Crystal record: BeLi2SnS4 (I-4)

BeLi2SnS4 was modelled from BeAg2SnS4 (I-4) by replacing Ag by Li.

How was it computed?
Structure relaxed by r2SCAN in our DFT code. Also run on that structure: the hybrid HSE06 (our DFT code). Relaxed separately: PBEsol (our DFT code) and the machine-learned potential PET-OMat-S.

Computing times, on virtual CPUs of a shared AMD EPYC server
Method | k-points | One run
r2SCAN (our DFT code) | 7×7×7 | 82 s on 1 CPU
PBEsol (our DFT code) | 7×7×7 | 36 s on 1 CPU
mBJ (VASP) | 7×7×7 | not given
HSE06 (our DFT code) | 4×4×4 | 62 s on 1 CPU
B1WC (VASP) | 4×4×4 | not given
HSE06+BSE (VASP) | 7×7×7 | not given
PET-OMat-S | n/a | under 1 s on 1 CPU
One run is the wall time to compute the 8-atom cell from scratch, at fixed geometry with those k-points, plus any analysis of its bands, orbitals and charges, which differs between methods. The time of a method with +BSE in its name includes its semilocal bands and screening, but not the run whose gap it borrows.

The formation energy's elemental references include the S8 molecule.

What does the calculation predict?
Band gap (eV): r2SCAN gives 3.04, HSE06 gives 3.66, PBEsol gives 2.49
Formation energy (eV/atom): r2SCAN gives −1.119, PBEsol gives −0.979, PET-OMat-S gives −0.967
Volume per atom (Å³): r2SCAN gives 19.72, PBEsol gives 19.36, PET-OMat-S gives 20.04
Mean static permittivity: r2SCAN gives 7.5, PBEsol gives 8.0
Bulk modulus (GPa): PBEsol gives 46, PET-OMat-S gives 43
Harmonic-mean electron mass (m_e): r2SCAN gives 0.502, PBEsol gives 0.434
Harmonic-mean hole mass (m_e): r2SCAN gives 0.67, PBEsol gives 0.64

In r2SCAN the gap is direct; the valence edge is mainly S p; the conduction edge is mainly S p and Sn s. Excitons were added by the Bethe-Salpeter equation (HSE06+BSE, in VASP), on r2SCAN bands moved rigidly to the gap of HSE06. In tests, such excitons' binding energies lay 10 to 90% above those of published calculations. The ions are held still. In a polar crystal their screening weakens the real binding, at times severalfold if it is well under 1 eV. The equation's k-mesh and limited bands can put its refractive index 5% off, or 10% near the absorption edge. HSE06's gap is often 1 to 3 eV too narrow in a wide-gap crystal, and about 1 eV in a thin film, which puts the excitons too low by as much, and an index up to 15% too high. In HSE06+BSE, the lowest direct exciton's binding energy is 0.36 eV, the lowest bright exciton's energy is 3.29 eV and the mean refractive index at 589 nm is 2.42. The binding energy counts from the smallest direct gap, and that exciton is bright.

What is known of its stability?
At 0 K, r2SCAN finds no imaginary vibration at the zone centre.

Where are the atoms?
The crystal is tetragonal (I-4). Its primitive cell in extended XYZ format, in Å:
8
Lattice="-2.7809 2.7809 5.1001 2.7809 -2.7809 5.1001 2.7809 2.7809 -5.1001" pbc="T T T"
Be 0 0 5.1
S 1.265 -1.253 6.258
S 1.527 1.515 -1.158
S 1.515 4.034 1.158
S 1.253 1.265 3.942
Li 0 0 0
Li 2.781 0 2.55
Sn 0 2.781 2.55

Li has 4 S at 2.42 to 2.44 Å; Be has 4 S at 2.12 Å; Sn has 4 S at 2.41 Å.